Relaxed structures from a DFT study of Ga on Sc's site in Sc2O3 (Ia-3)

They can include metastable forms and reference structures, such as a clean host or a free molecule. Learned potentials proposed many of the starting structures, and made any amorphous part.

A periodic cell (GaO48Sc31), relaxed in r2SCAN:
80
Lattice="0 0 -9.8336 0 9.8336 0 9.8336 0 0" pbc="T T T"
Sc 4.918 0 -9.83
Sc 7.402 2.08 -9.813
Sc 2.448 2.794 -9.818
Sc 0 4.917 -9.826
Sc 4.92 4.917 -9.828
Ga 0.003 9.831 -9.829
O 8.496 8.576 -8.962
O 3.539 1.292 -8.888
O 6.324 3.623 -8.891
O 1.396 6.223 -8.893
O 8.97 1.338 -8.571
O 0.941 3.537 -8.536
O 5.862 6.321 -8.545
O 3.957 8.441 -8.543
O 1.26 8.968 -8.491
O 6.223 0.934 -8.435
O 3.63 3.978 -8.432
O 8.55 5.878 -8.434
Sc 4.928 2.462 -7.719
Sc 0.016 7.398 -7.748
Sc 2.796 0.013 -7.381
Sc 2.109 4.925 -7.368
Sc 7.031 4.922 -7.374
Sc 7.755 9.82 -7.394
Sc 0.011 2.447 -7.034
Sc 4.911 7.379 -7.024
O 1.293 0.94 -6.291
O 8.552 3.974 -6.313
O 3.628 5.861 -6.303
O 6.211 8.896 -6.318
O 3.979 1.397 -6.198
O 5.862 3.526 -6.2
O 0.939 6.323 -6.204
O 8.9 8.441 -6.219
O 8.442 1.285 -5.873
O 1.399 3.629 -5.85
O 6.311 6.207 -5.855
O 3.515 8.552 -5.856
Sc 0.002 0 -4.911
Sc 4.92 0 -4.912
Sc 2.461 2.109 -4.901
Sc 7.381 2.803 -4.916
Sc 0.002 4.917 -4.91
Sc 4.919 4.917 -4.913
Sc 2.455 7.03 -4.906
Sc 7.377 7.726 -4.92
O 6.323 1.281 -3.967
O 3.529 3.628 -3.967
O 8.437 6.205 -3.973
O 1.396 8.549 -3.951
O 0.936 1.395 -3.606
O 8.898 3.511 -3.619
O 3.976 6.307 -3.622
O 5.858 8.437 -3.624
O 3.626 0.938 -3.506
O 6.209 3.974 -3.52
O 1.285 5.861 -3.509
O 8.543 8.896 -3.532
Sc 4.927 2.453 -2.798
Sc 9.824 7.387 -2.792
Sc 7.729 4.909 -2.455
Sc 2.081 0.016 -2.43
Sc 2.803 4.91 -2.45
Sc 7.041 9.822 -2.442
Sc 9.821 2.436 -2.074
Sc 4.911 7.373 -2.104
O 1.286 3.956 -1.386
O 6.206 5.856 -1.392
O 3.612 8.898 -1.389
O 8.578 0.866 -1.332
O 5.88 1.392 -1.279
O 3.975 3.515 -1.278
O 8.899 6.298 -1.286
O 0.868 8.494 -1.253
O 1.34 1.258 -0.861
O 8.441 3.611 -0.93
O 3.513 6.209 -0.933
O 6.299 8.54 -0.934
Sc 7.39 7.037 -0.006
Sc 2.439 7.753 -0.009

A periodic cell (GaO48Sc31, charge +2), relaxed in r2SCAN:
80
Lattice="0 0 -9.8336 0 9.8336 0 9.8336 0 0" pbc="T T T"
Sc 7.36 2.128 -9.765
Sc 2.486 2.813 -9.795
Sc 0.024 4.902 -9.814
Sc 4.971 4.889 -9.831
Sc 7.402 7.074 -9.83
Sc 2.671 7.625 -9.668
Ga 0.116 0.104 -9.556
O 3.557 1.288 -8.882
O 6.358 3.607 -8.875
O 1.419 6.198 -8.883
O 8.506 8.599 -8.897
O 8.954 1.375 -8.602
O 1.341 8.898 -8.594
O 0.957 3.532 -8.525
O 5.878 6.31 -8.543
O 4.055 8.446 -8.503
O 6.213 0.932 -8.438
O 3.664 3.982 -8.415
O 8.562 5.873 -8.449
Sc 4.928 2.462 -7.689
Sc 0.008 7.362 -7.742
Sc 2.828 0.024 -7.36
Sc 7.051 4.923 -7.358
Sc 7.728 9.807 -7.367
Sc 2.129 4.909 -7.342
Sc 0.022 2.475 -7.016
Sc 4.936 7.341 -6.988
O 1.292 0.916 -6.332
O 8.565 3.976 -6.307
O 3.628 5.859 -6.278
O 6.204 8.885 -6.313
O 3.976 1.386 -6.195
O 5.876 3.517 -6.192
O 0.948 6.322 -6.194
O 8.923 8.434 -6.233
O 8.458 1.283 -5.883
O 6.311 6.178 -5.857
O 3.487 8.548 -5.851
O 1.404 3.618 -5.841
Sc 7.359 7.71 -4.973
Sc 9.83 0.001 -4.928
Sc 2.476 2.116 -4.912
Sc 7.392 2.792 -4.919
Sc 0.019 4.915 -4.907
Sc 4.923 4.9 -4.906
Sc 2.445 7.032 -4.871
Sc 4.896 9.818 -4.92
O 6.297 1.264 -3.998
O 3.542 3.61 -3.961
O 8.425 6.202 -3.97
O 1.372 8.543 -3.824
O 8.451 8.882 -3.673
O 0.968 1.422 -3.633
O 8.917 3.516 -3.623
O 3.967 6.285 -3.608
O 5.806 8.404 -3.644
O 3.629 0.926 -3.471
O 6.23 3.964 -3.511
O 1.266 5.867 -3.49
Sc 9.69 7.385 -2.872
Sc 4.952 2.46 -2.799
Sc 2.813 4.898 -2.459
Sc 7.739 4.886 -2.451
Sc 6.965 9.75 -2.544
Sc 2.09 0.095 -2.446
Sc 0.081 2.499 -2.118
Sc 4.903 7.335 -2.104
O 8.765 0.628 -1.612
O 9.685 9.24 -1.498
O 1.317 3.967 -1.377
O 6.25 5.858 -1.386
O 5.995 1.382 -1.298
O 4.01 3.485 -1.271
O 8.97 6.333 -1.275
O 3.443 8.823 -1.329
O 8.475 3.528 -0.958
O 6.25 8.538 -0.956
O 3.57 6.154 -0.912
O 1.356 1.282 -0.81
Sc 4.934 0.028 0.001

A periodic cell (GaO48Sc31, charge -2), relaxed in r2SCAN:
80
Lattice="0 0 -9.8336 0 9.8336 0 9.8336 0 0" pbc="T T T"
Sc 7.381 7.019 -9.807
Sc 2.482 7.691 -9.801
Sc 4.935 9.83 -9.828
O 3.505 1.276 -8.894
O 6.299 3.618 -8.904
O 1.412 6.161 -8.889
O 0.947 3.493 -8.564
O 8.2 8.398 -8.614
O 8.776 1.468 -8.52
O 3.633 3.966 -8.45
O 5.843 6.272 -8.539
O 4.042 8.441 -8.531
O 6.174 0.949 -8.433
O 8.552 5.778 -8.445
O 1.338 8.754 -8.344
Sc 4.905 2.443 -7.731
Sc 9.803 7.381 -7.703
Sc 7.697 0.031 -7.359
Sc 2.109 4.893 -7.395
Sc 7.025 4.89 -7.388
Sc 2.791 9.802 -7.395
Sc 9.809 2.437 -7.059
Sc 4.948 7.377 -7.021
O 1.282 0.942 -6.34
O 8.536 3.969 -6.305
O 3.639 5.841 -6.326
O 6.203 8.9 -6.276
O 3.974 1.387 -6.21
O 5.851 3.51 -6.201
O 0.936 6.286 -6.219
O 8.919 8.438 -6.135
O 1.392 3.62 -5.873
O 6.33 6.197 -5.853
O 3.541 8.529 -5.864
O 8.447 1.302 -5.81
Sc 0.005 0.005 -4.909
Sc 2.449 2.103 -4.936
Sc 7.386 2.812 -4.894
Sc 0.001 4.911 -4.937
Sc 4.923 4.916 -4.92
Sc 2.454 7.016 -4.948
Sc 7.394 7.731 -4.902
Sc 4.907 9.827 -4.922
O 1.397 8.543 -4.064
O 6.278 1.295 -4.002
O 3.517 3.635 -3.991
O 8.444 6.2 -3.989
O 0.95 1.402 -3.674
O 8.909 3.558 -3.64
O 1.304 5.832 -3.57
O 3.99 6.323 -3.636
O 5.855 8.438 -3.634
O 3.625 0.928 -3.546
O 6.205 3.982 -3.513
O 8.555 8.893 -3.496
Sc 4.897 2.447 -2.818
Sc 0.036 7.369 -2.818
Sc 7.028 0.028 -2.466
Sc 2.818 4.945 -2.457
Sc 2.137 9.791 -2.45
Sc 7.742 4.933 -2.449
Sc 0.041 2.475 -2.144
Sc 4.942 7.388 -2.102
O 8.4 1.224 -1.643
O 1.251 8.166 -1.456
O 1.309 4.035 -1.396
O 6.211 5.849 -1.399
O 3.713 8.917 -1.395
O 5.786 1.392 -1.289
O 3.981 3.536 -1.307
O 8.901 6.342 -1.287
O 1.5 1.334 -1.087
O 8.447 3.703 -0.922
O 3.571 6.198 -0.931
O 6.353 8.549 -0.942
Ga 9.676 9.696 -0.134
Sc 7.391 2.134 -0.043
Sc 2.447 2.782 -0.037
Sc 0.015 4.928 -0.006
Sc 4.925 4.901 -0.008

A periodic cell (GaO48Sc31, charge -1, atomic moments summing to 0.7 μB), relaxed in r2SCAN:
80
Lattice="0 0 -9.8336 0 9.8336 0 9.8336 0 0" pbc="T T T"
Sc 7.408 2.088 -9.82
Sc 7.39 7.038 -9.832
O 8.483 8.571 -8.951
O 3.534 1.287 -8.894
O 6.314 3.623 -8.899
O 1.403 6.214 -8.897
O 8.954 1.349 -8.574
O 0.942 3.529 -8.546
O 5.856 6.306 -8.547
O 3.966 8.436 -8.545
O 1.263 8.949 -8.482
O 6.218 0.934 -8.435
O 3.631 3.974 -8.438
O 8.548 5.869 -8.438
Sc 4.923 2.455 -7.728
Sc 0.015 7.402 -7.745
Sc 2.106 4.917 -7.379
Sc 7.033 4.911 -7.384
Sc 2.795 9.83 -7.387
Sc 7.746 9.817 -7.405
Sc 0 2.446 -7.041
Sc 4.922 7.38 -7.029
O 1.291 0.938 -6.302
O 8.549 3.979 -6.307
O 3.63 5.854 -6.313
O 6.21 8.896 -6.312
O 3.978 1.395 -6.205
O 5.858 3.521 -6.204
O 0.937 6.308 -6.208
O 8.9 8.431 -6.216
O 8.441 1.286 -5.873
O 1.4 3.627 -5.858
O 6.315 6.202 -5.857
O 3.529 8.546 -5.855
Sc 4.92 -0.001 -4.917
Sc 2.458 2.105 -4.913
Sc 7.386 2.801 -4.914
Sc 0.002 4.915 -4.916
Sc 4.919 4.916 -4.918
Sc 2.453 7.028 -4.922
Sc 7.381 7.726 -4.921
Sc 0.003 9.831 -4.917
O 6.311 1.284 -3.98
O 3.525 3.628 -3.977
O 8.438 6.203 -3.977
O 1.399 8.543 -3.963
O 0.939 1.398 -3.618
O 8.9 3.519 -3.627
O 3.98 6.309 -3.629
O 5.859 8.435 -3.631
O 3.629 0.934 -3.523
O 6.208 3.976 -3.523
O 1.29 5.852 -3.527
O 8.547 8.891 -3.531
Sc 4.917 2.448 -2.804
Sc 0.004 7.383 -2.794
Sc 2.804 4.918 -2.451
Sc 7.733 4.912 -2.456
Sc 2.092 0.014 -2.43
Sc 7.043 -0.001 -2.449
Sc 9.822 2.427 -2.091
Sc 4.917 7.375 -2.106
O 8.574 0.882 -1.354
O 1.29 3.96 -1.395
O 6.207 5.855 -1.398
O 3.62 8.896 -1.401
O 5.872 1.392 -1.288
O 3.982 3.525 -1.287
O 8.896 6.302 -1.289
O 0.885 8.48 -1.262
O 1.354 1.257 -0.883
O 8.435 3.615 -0.938
O 3.525 6.206 -0.936
O 6.306 8.543 -0.94
Ga 0.005 -0.001 0.001
Sc 2.449 2.79 -0.003
Sc 0.001 4.915 0
Sc 4.921 4.915 -0.001
Sc 2.431 7.742 -0.014
Sc 4.918 9.831 -0.001

A periodic cell (GaO48Sc31), relaxed in r2SCAN:
80
Lattice="0 0 -9.8336 0 9.8336 0 9.8336 0 0" pbc="T T T"
Sc 0.019 0.01 -9.812
Sc 4.894 0.002 -9.807
Sc 7.368 2.103 -9.828
Sc 2.446 2.791 -9.816
Sc 4.908 4.911 -9.827
Sc 9.825 4.917 -9.828
Sc 7.372 7.028 -9.822
Sc 2.461 7.736 -9.811
O 6.3 3.622 -8.889
O 1.39 6.21 -8.886
O 8.46 8.547 -8.889
O 3.449 1.25 -8.831
O 8.89 1.392 -8.539
O 0.928 3.522 -8.542
O 5.839 6.317 -8.54
O 3.955 8.478 -8.507
O 6.197 0.935 -8.433
O 3.62 3.967 -8.435
O 8.539 5.86 -8.427
O 1.34 8.93 -8.387
Sc 4.896 2.439 -7.715
Sc 0.016 7.382 -7.717
Sc 2.102 4.909 -7.371
Sc 7.019 4.91 -7.371
Ga 2.779 9.825 -7.367
Sc 7.723 9.826 -7.37
Sc 0.015 2.439 -7.027
Sc 4.895 7.381 -7.025
O 1.339 0.891 -6.35
O 8.538 3.959 -6.311
O 3.62 5.853 -6.307
O 6.196 8.884 -6.308
O 3.955 1.342 -6.232
O 5.838 3.505 -6.199
O 0.929 6.298 -6.201
O 8.889 8.428 -6.202
O 8.462 1.275 -5.851
O 1.39 3.61 -5.852
O 6.301 6.196 -5.852
O 3.447 8.571 -5.911
Sc 2.463 2.086 -4.927
Sc 7.37 2.792 -4.917
Sc 4.908 4.911 -4.913
Sc 9.826 4.905 -4.912
Sc 2.446 7.029 -4.926
Sc 7.368 7.717 -4.912
Sc 0.018 9.809 -4.926
Sc 4.896 9.819 -4.932
O 6.297 1.272 -3.984
O 3.515 3.617 -3.976
O 8.434 6.198 -3.971
O 1.391 8.531 -3.958
O 0.936 1.386 -3.646
O 8.884 3.512 -3.627
O 3.966 6.311 -3.628
O 5.841 8.432 -3.628
O 3.623 0.927 -3.524
O 6.2 3.968 -3.519
O 1.281 5.848 -3.521
O 8.541 8.89 -3.523
Sc 4.91 2.448 -2.807
Sc 9.827 7.37 -2.797
Sc 2.798 4.91 -2.452
Sc 7.718 4.912 -2.452
Sc 2.103 9.827 -2.455
Sc 7.018 9.826 -2.452
Sc 9.827 2.452 -2.111
Sc 4.907 7.372 -2.101
O 8.542 0.93 -1.384
O 1.28 3.972 -1.387
O 6.199 5.853 -1.387
O 3.621 8.894 -1.38
O 5.842 1.389 -1.28
O 3.966 3.51 -1.279
O 8.886 6.309 -1.28
O 0.935 8.434 -1.262
O 1.39 1.287 -0.95
O 8.434 3.622 -0.936
O 3.514 6.206 -0.929
O 6.296 8.545 -0.922

A periodic cell (GaO48Sc31, charge +2), relaxed in r2SCAN:
80
Lattice="0 0 -9.8336 0 9.8336 0 9.8336 0 0" pbc="T T T"
Sc 7.384 7.043 -9.827
O 3.488 1.255 -8.851
O 6.303 3.633 -8.892
O 8.499 8.553 -8.882
O 1.387 6.341 -8.84
O 8.851 1.429 -8.578
O 0.932 3.573 -8.571
O 3.624 3.981 -8.452
O 5.838 6.335 -8.549
O 3.89 8.479 -8.518
O 6.189 0.94 -8.439
O 8.537 5.853 -8.424
O 1.168 9.301 -7.957
Sc 4.911 2.474 -7.729
Sc 9.767 7.321 -7.65
Ga 3.083 0.003 -7.373
Sc 7.719 0 -7.377
Sc 2.113 4.916 -7.378
Sc 7.008 4.916 -7.376
Sc 9.767 2.513 -7.104
Sc 4.912 7.361 -7.02
O 1.182 0.504 -6.822
O 8.538 3.978 -6.329
O 3.624 5.852 -6.302
O 6.19 8.896 -6.312
O 3.889 1.359 -6.226
O 5.838 3.5 -6.2
O 0.932 6.259 -6.183
O 8.85 8.405 -6.175
O 8.51 1.281 -5.87
O 1.389 3.489 -5.913
O 6.304 6.2 -5.86
O 3.489 8.581 -5.898
Sc 7.385 2.789 -4.924
Sc 0.008 4.887 -4.9
Sc 4.936 4.929 -4.915
Sc 2.458 7.032 -4.921
Sc 7.363 7.693 -4.905
Sc 4.929 9.819 -4.896
Sc 9.79 9.755 -4.881
Sc 2.546 2.169 -4.844
O 6.325 1.276 -3.989
O 3.535 3.638 -3.968
O 8.467 6.195 -3.972
O 1.394 8.531 -3.939
O 0.97 1.378 -3.747
O 8.895 3.508 -3.64
O 3.982 6.318 -3.636
O 5.861 8.443 -3.632
O 3.658 0.955 -3.497
O 6.217 3.972 -3.528
O 1.299 5.842 -3.521
O 8.557 8.88 -3.507
Sc 4.952 2.464 -2.786
Sc 0.02 7.353 -2.775
Sc 2.13 0 -2.46
Sc 7.029 -0.001 -2.459
Sc 2.816 4.918 -2.457
Sc 7.725 4.918 -2.459
Sc 0.019 2.48 -2.143
Sc 4.949 7.371 -2.13
O 8.556 0.954 -1.413
O 1.298 3.991 -1.399
O 6.215 5.862 -1.39
O 3.655 8.881 -1.415
O 5.861 1.391 -1.285
O 3.981 3.517 -1.281
O 8.896 6.325 -1.279
O 0.968 8.451 -1.171
O 1.392 1.299 -0.981
O 8.466 3.639 -0.949
O 3.532 6.201 -0.946
O 6.322 8.556 -0.927
Sc 2.544 7.67 -0.065
Sc 4.929 0.015 -0.019
Sc 9.788 0.074 -0.036
Sc 7.363 2.14 -0.014
Sc 2.456 2.799 0.001
Sc 0.008 4.946 -0.018
Sc 4.935 4.907 -0.003

A periodic cell (GaO48Sc31, charge -2), relaxed in r2SCAN:
80
Lattice="0 0 -9.8336 0 9.8336 0 9.8336 0 0" pbc="T T T"
Sc 4.899 4.943 -9.816
Sc 9.828 4.927 -9.832
Sc 7.369 7.028 -9.817
Sc 2.451 7.765 -9.829
Sc 4.86 9.829 -9.738
O 3.651 1.427 -9.082
O 6.295 3.637 -8.903
O 1.393 6.219 -8.895
O 8.425 8.544 -8.895
O 8.888 1.404 -8.568
O 0.924 3.524 -8.558
O 1.223 8.968 -8.622
O 5.854 6.327 -8.532
O 6.219 0.938 -8.418
O 3.61 4.014 -8.445
O 8.545 5.85 -8.439
O 3.882 8.435 -8.449
Sc 4.86 2.416 -7.729
Sc 0.046 7.394 -7.692
Sc 2.081 4.899 -7.381
Sc 7.018 4.916 -7.374
Sc 7.742 9.831 -7.385
Sc 0.028 2.426 -7.042
Sc 4.907 7.419 -6.984
Ga 2.155 9.047 -6.908
O 1.34 0.932 -6.349
O 8.545 3.942 -6.325
O 3.591 5.853 -6.323
O 6.252 8.912 -6.318
O 5.871 3.555 -6.214
O 0.818 6.145 -6.222
O 8.863 8.421 -6.203
O 4.074 1.485 -6.121
O 8.469 1.273 -5.859
O 1.399 3.581 -5.858
O 6.306 6.213 -5.848
O 3.787 8.45 -5.556
Sc 2.512 2.081 -4.957
Sc 2.373 7.051 -5.013
Sc 4.973 0.064 -4.945
Sc 7.365 2.802 -4.937
Sc 4.894 4.927 -4.924
Sc 9.824 4.858 -4.908
Sc 7.37 7.723 -4.903
Sc 0.04 9.784 -4.936
O 3.517 3.633 -3.98
O 8.427 6.184 -3.973
O 6.363 1.309 -3.932
O 1.401 8.537 -3.931
O 0.944 1.383 -3.649
O 8.86 3.496 -3.624
O 1.28 5.852 -3.55
O 3.984 6.297 -3.619
O 5.91 8.447 -3.596
O 3.65 0.953 -3.491
O 6.198 3.991 -3.53
O 8.564 8.89 -3.52
Sc 4.926 2.464 -2.79
Sc 0.001 7.365 -2.813
Sc 2.117 0.012 -2.462
Sc 2.815 4.942 -2.479
Sc 7.71 4.917 -2.454
Sc 7.016 9.827 -2.434
Sc 0.004 2.463 -2.128
Sc 4.91 7.392 -2.12
O 8.528 0.975 -1.428
O 1.276 4.003 -1.42
O 6.199 5.861 -1.39
O 3.624 8.899 -1.37
O 5.855 1.387 -1.275
O 3.987 3.573 -1.31
O 8.888 6.315 -1.287
O 0.923 8.443 -1.328
O 1.375 1.308 -0.971
O 8.433 3.638 -0.937
O 3.512 6.226 -0.936
O 6.302 8.54 -0.911
Sc 9.801 0.016 -0.058
Sc 7.347 2.118 0
Sc 2.472 2.815 -0.017

A periodic cell (GaO48Sc31, charge +1, atomic moments summing to 0.9 μB), relaxed in r2SCAN:
80
Lattice="0 0 -9.8336 0 9.8336 0 9.8336 0 0" pbc="T T T"
Sc 0.028 0.016 -9.82
Sc 4.909 0.009 -9.821
Sc 2.453 2.796 -9.825
Sc 2.467 7.731 -9.823
O 6.311 3.632 -8.892
O 1.396 6.213 -8.891
O 8.469 8.555 -8.895
O 3.451 1.25 -8.828
O 8.898 1.401 -8.547
O 0.939 3.525 -8.549
O 5.845 6.33 -8.548
O 3.962 8.478 -8.516
O 6.202 0.944 -8.437
O 3.63 3.967 -8.436
O 8.546 5.868 -8.429
O 1.354 8.932 -8.389
Sc 4.908 2.448 -7.717
Sc 0.026 7.386 -7.717
Ga 2.78 0.004 -7.369
Sc 7.73 0.001 -7.376
Sc 2.113 4.916 -7.378
Sc 7.03 4.914 -7.375
Sc 0.023 2.446 -7.035
Sc 4.906 7.387 -7.029
O 1.348 0.902 -6.36
O 8.547 3.966 -6.318
O 3.631 5.862 -6.317
O 6.204 8.888 -6.316
O 3.96 1.354 -6.235
O 5.845 3.508 -6.2
O 0.94 6.307 -6.204
O 8.898 8.433 -6.207
O 8.469 1.279 -5.857
O 1.399 3.62 -5.863
O 6.314 6.199 -5.859
O 3.452 8.583 -5.923
Sc 2.466 2.1 -4.929
Sc 7.378 2.794 -4.92
Sc 0.003 4.911 -4.915
Sc 4.914 4.916 -4.915
Sc 2.456 7.037 -4.929
Sc 7.378 7.722 -4.915
Sc 0.028 9.815 -4.932
Sc 4.907 9.826 -4.934
O 6.306 1.278 -3.99
O 3.522 3.625 -3.982
O 8.44 6.204 -3.977
O 1.403 8.54 -3.965
O 0.945 1.392 -3.651
O 8.893 3.516 -3.635
O 3.975 6.321 -3.636
O 5.851 8.437 -3.634
O 3.631 0.935 -3.532
O 6.207 3.974 -3.523
O 1.288 5.856 -3.524
O 8.554 8.896 -3.528
Sc 4.917 2.455 -2.809
Sc 0.003 7.376 -2.799
Sc 7.031 0 -2.46
Sc 2.805 4.917 -2.46
Sc 7.723 4.916 -2.458
Sc 2.118 9.831 -2.46
Sc 0.003 2.458 -2.121
Sc 4.917 7.378 -2.108
O 8.556 0.935 -1.392
O 1.289 3.977 -1.395
O 6.207 5.861 -1.393
O 3.632 8.899 -1.384
O 5.853 1.397 -1.285
O 3.974 3.513 -1.283
O 8.893 6.316 -1.284
O 0.945 8.44 -1.265
O 1.405 1.29 -0.954
O 8.442 3.629 -0.943
O 3.523 6.209 -0.937
O 6.309 8.554 -0.928
Sc 7.381 2.113 -0.004
Sc 0.001 4.921 -0.002
Sc 4.915 4.914 -0.004
Sc 7.383 7.037 0

A periodic cell (GaO48Sc31, charge +2), relaxed in r2SCAN:
80
Lattice="0 0 -9.8336 0 9.8336 0 9.8336 0 0" pbc="T T T"
Sc 2.438 2.805 -9.824
Sc 2.689 7.573 -9.783
O 8.465 8.65 -8.953
O 1.196 8.939 -8.981
O 3.531 1.297 -8.907
O 6.318 3.636 -8.895
O 1.423 6.218 -8.856
O 8.882 1.433 -8.567
O 5.842 6.327 -8.558
O 0.936 3.538 -8.544
O 3.632 3.986 -8.452
O 3.97 8.452 -8.493
O 6.2 0.952 -8.449
O 8.544 5.905 -8.444
Sc 9.793 7.351 -7.78
Sc 4.926 2.485 -7.729
Sc 7.718 0.012 -7.367
Sc 2.897 0.074 -7.35
Sc 2.121 4.914 -7.361
Sc 7.024 4.926 -7.375
Sc 0.005 2.458 -7.037
Sc 4.922 7.357 -6.997
O 1.283 0.831 -6.391
O 8.547 3.966 -6.341
O 3.619 5.869 -6.293
O 6.205 8.898 -6.314
O 3.976 1.383 -6.214
O 5.86 3.525 -6.213
O 0.927 6.337 -6.212
O 8.919 8.443 -6.236
O 1.391 3.591 -5.866
O 6.319 6.203 -5.857
O 8.474 1.272 -5.842
O 3.49 8.564 -5.832
Sc 0.004 4.893 -4.953
Sc 2.459 2.104 -4.911
Sc 7.377 2.796 -4.929
Sc 4.917 4.909 -4.926
Sc 2.451 7.033 -4.886
Sc 7.378 7.731 -4.95
Sc 0.01 9.821 -4.89
Sc 4.924 9.818 -4.899
O 6.31 1.276 -3.985
O 3.526 3.604 -4
O 8.446 6.201 -3.995
O 1.402 8.523 -3.72
O 0.959 1.399 -3.636
O 8.887 3.52 -3.647
O 3.966 6.29 -3.639
O 5.861 8.427 -3.648
O 3.623 0.931 -3.493
O 6.209 3.976 -3.527
O 1.27 5.822 -3.54
O 8.548 8.867 -3.528
Sc 9.753 7.276 -2.865
Sc 4.931 2.461 -2.816
Sc 2.805 4.872 -2.489
Sc 7.716 4.9 -2.465
Sc 7.02 9.821 -2.477
Sc 2.152 0.078 -2.391
Sc 4.941 7.352 -2.152
Sc 9.821 2.487 -2.13
O 8.527 0.929 -1.4
O 1.282 3.975 -1.397
O 6.235 5.866 -1.398
O 3.615 8.838 -1.375
O 5.849 1.388 -1.295
O 3.965 3.488 -1.298
O 8.929 6.344 -1.288
O 3.568 6.138 -0.983
O 6.297 8.55 -0.962
O 1.269 1.28 -0.877
O 8.439 3.642 -0.947
O 0.948 8.517 -0.647
Sc 4.933 0.013 -0.01
Ga 9.606 0.242 -0.011
Sc 7.329 2.142 -0.015
Sc 0.014 4.911 -0.004
Sc 4.948 4.882 -0.022
Sc 7.366 7.069 -0.013
